Orthorhombic Zn2HfO4 from first principles

This crystal was derived from Mg2SnO4 (Imma) by replacing Sn by Zr, then replacing Mg by Zn, then replacing Zr by Hf.

HSE06: hybrid DFT (our DFT code), gave the structure
r2SCAN: meta-GGA DFT (our DFT code), relaxed for itself
SevenNet-l3i5+D3(BJ): machine-learned potential, relaxed for itself
r2SCAN+rVV10: meta-GGA DFT (our DFT code), relaxed for itself

Computing times, on virtual CPUs of a shared AMD EPYC server
Method | k-points | One run
HSE06 (our DFT code) | 5×5×5 | 65 s on 4 CPUs
r2SCAN (our DFT code) | 5×5×5 | 55 s on 1 CPU
r2SCAN+rVV10 (our DFT code) | 5×5×5 | 25 s on 1 CPU
TASK (GPAW) | 5×5×5 | not given
HISS (our DFT code) | 3×3×3 | 56 s on 1 CPU
SevenNet-l3i5+D3(BJ) | n/a | under 1 s on 1 CPU
One run is the wall time to compute the 14-atom cell from scratch, at fixed geometry with those k-points, plus any analysis of its bands, orbitals and charges, which differs between methods. Semilocal runs correct the energies, forces and stresses of HISS (our DFT code) for a coarse k-mesh, and a single run's time leaves them out.

data_Zn2HfO4
_symmetry_space_group_name_H-M 'Imma'
_symmetry_Int_Tables_number 74
_cell_length_a 6.01
_cell_length_b 6.286
_cell_length_c 8.771
_cell_angle_alpha 90
_cell_angle_beta 90
_cell_angle_gamma 90
loop_
_atom_site_label
_atom_site_fract_x
_atom_site_fract_y
_atom_site_fract_z
O1 0 0.0174 0.236
O2 0.2299 0.75 0.0028
Zn1 0.25 0.25 0.25
Zn2 0 0.25 0.6397
Hf1 0 0 0

Hf has 6 O at 2.07 to 2.09 Å.

Band gap (eV): HSE06 gives 3.88, r2SCAN gives 2.73, r2SCAN+rVV10 gives 2.72
Formation energy (eV/atom): HSE06 gives −2.348, r2SCAN gives −2.467, SevenNet-l3i5+D3(BJ) gives −2.297, r2SCAN+rVV10 gives −2.510
Volume per atom (Å³): HSE06 gives 11.83, r2SCAN gives 11.73, SevenNet-l3i5+D3(BJ) gives 11.88, r2SCAN+rVV10 gives 11.62
Bulk modulus (GPa): SevenNet-l3i5+D3(BJ) gives 149
Harmonic-mean electron mass (m_e): r2SCAN gives 0.322, r2SCAN+rVV10 gives 0.321
Harmonic-mean hole mass (m_e): r2SCAN gives 1.46, r2SCAN+rVV10 gives 1.45

In HSE06 the gap is indirect. The hybrid HISS in our DFT code disagrees on the band gap, giving 4.91 eV.

At 0 K, HSE06 finds no imaginary vibration at the zone centre.